Crystal record: BeInAlTe2Se2 (C2)

BeInAlTe2Se2 was modelled from BeInAlSe4 (I-4) by replacing 50% of the Se by Te in an ordered pattern.

Our DFT code relaxed the cell in PBEsol, with our DFT code's soft PAW datasets, plane waves to 420 eV, Gaussian smearing of 0.02 eV. That geometry also served for the hybrid HSE06 (our DFT code). A copy was also relaxed with the machine-learned potential MACE-MPA-0 and r2SCAN (our DFT code).

Computing times, on virtual CPUs of a shared AMD EPYC server
Method | k-points | One run
PBEsol (our DFT code) | 7×7×7 | 2 min on 1 CPU
r2SCAN (our DFT code) | 7×7×7 | 92 s on 1 CPU
DD-r2SCANH (VASP) | 4×4×4 | not given
HSE06 (our DFT code) | 4×4×4 | 72 s on 2 CPUs
MACE-MPA-0 | n/a | under 1 s on 1 CPU
One run is the wall time to compute the 7-atom cell from scratch, at fixed geometry with those k-points, plus any analysis of its bands, orbitals and charges, which differs between methods. One run of DD-r2SCANH (VASP) leaves out the run for its permittivity.

Spin-orbit coupling is left out of the properties listed below, though the crystal holds Te.

Monoclinic, C2 (No. 5), with a = 8.037 Å, b = 11.045 Å, c = 5.811 Å, β = 133.4°
Be 2a (0, 0.9882, 0)
Al 2b (0, 0.7593, 1/2)
Te 4c (0.272, 0.1046, 0.029)
Se 4c (0.278, 0.3947, 0.529)
In 2b (0, 0.2537, 1/2)

Be has 2 Se at 2.24 and 2 Te at 2.44 Å; Al has 2 Se at 2.42 and 2 Te at 2.62 Å; In has 2 Se at 2.63 and 2 Te at 2.77 Å.

Property | PBEsol | HSE06 | MACE-MPA-0 | r2SCAN
Band gap (eV) | 0.73 | 1.56 | n/a | 1.18
Formation energy (eV/atom) | −0.505 | n/a | −0.558 | −0.675
Volume per atom (Å³) | 26.77 | n/a | 28.23 | 27.65
Bulk modulus (GPa) | 40 | n/a | 40 | 41
Harmonic-mean electron mass (m_e) | n/a | n/a | n/a | 0.214
Harmonic-mean hole mass (m_e) | n/a | n/a | n/a | 0.39
Shear modulus (GPa) | 22 | n/a | 21 | 24

In PBEsol the gap is indirect; the valence edge is mainly Te p.

At 0 K, PBEsol finds no imaginary vibration at the zone centre. Its PBEsol energy of mixing from BeInAlSe4 and BeInAlTe4 in the I-4 structure is +12 meV/atom.